NbHfO4 (Cmmm)

NbHfO4 was derived from WTiO4 (Cmmm; itself made from TiO2 by substitution) by replacing W by Nb, then replacing Ti by Hf.

Method
Structure relaxed by PBE in the program VASP. Also run on that structure: LAK (VASP). Relaxed separately: the machine-learned potential PET-OMat-S.

Computing times, on virtual CPUs of a shared server
Method | k-points | One run
PBE (VASP) | 8×8×13 | 3 min on 1 CPU
LAK (VASP) | 8×8×13 | 3.7 min on 4 CPUs
PET-OMat-S | n/a | under 1 s on 1 CPU
One run is the wall time to compute the 6-atom cell from scratch, at fixed geometry with those k-points, plus any analysis of its bands, orbitals and charges, which differs between methods.

A machine-learned potential finds that this structure, once disturbed, distorts and gains at least 24 meV per atom. The density of states is a broadened average over interpolated bands, and can be 20% or more from the value at the Fermi level itself.

Structure
The crystal is orthorhombic (Cmmm). Its primitive cell in extended XYZ format, in Å:
6
Lattice="3.4199 0 3.4848 3.4199 0 -3.4848 0 3.1203 0" pbc="T T T"
O 3.42 1.56 -1.387
O 5.466 0 0
O 1.374 0 0
O 3.42 1.56 1.387
Hf 0 1.56 0
Nb 3.42 0 0

Properties
Property | Method and value
Formation energy (eV/atom) | PBE gives −2.986
Volume per atom (Å³) | PBE gives 12.40, PET-OMat-S gives 12.56
Bulk modulus (GPa) | PET-OMat-S gives 208
Density of states at E_F (states/eV per atom) | PBE gives 0.49, LAK gives 0.41

It has no band gap in PBE, and the states at the Fermi level are mainly Nb d.

Stability
At 0 K, PET-OMat-S finds it unstable, with imaginary vibration in a supercell of 48 atoms (down to 129i cm⁻¹).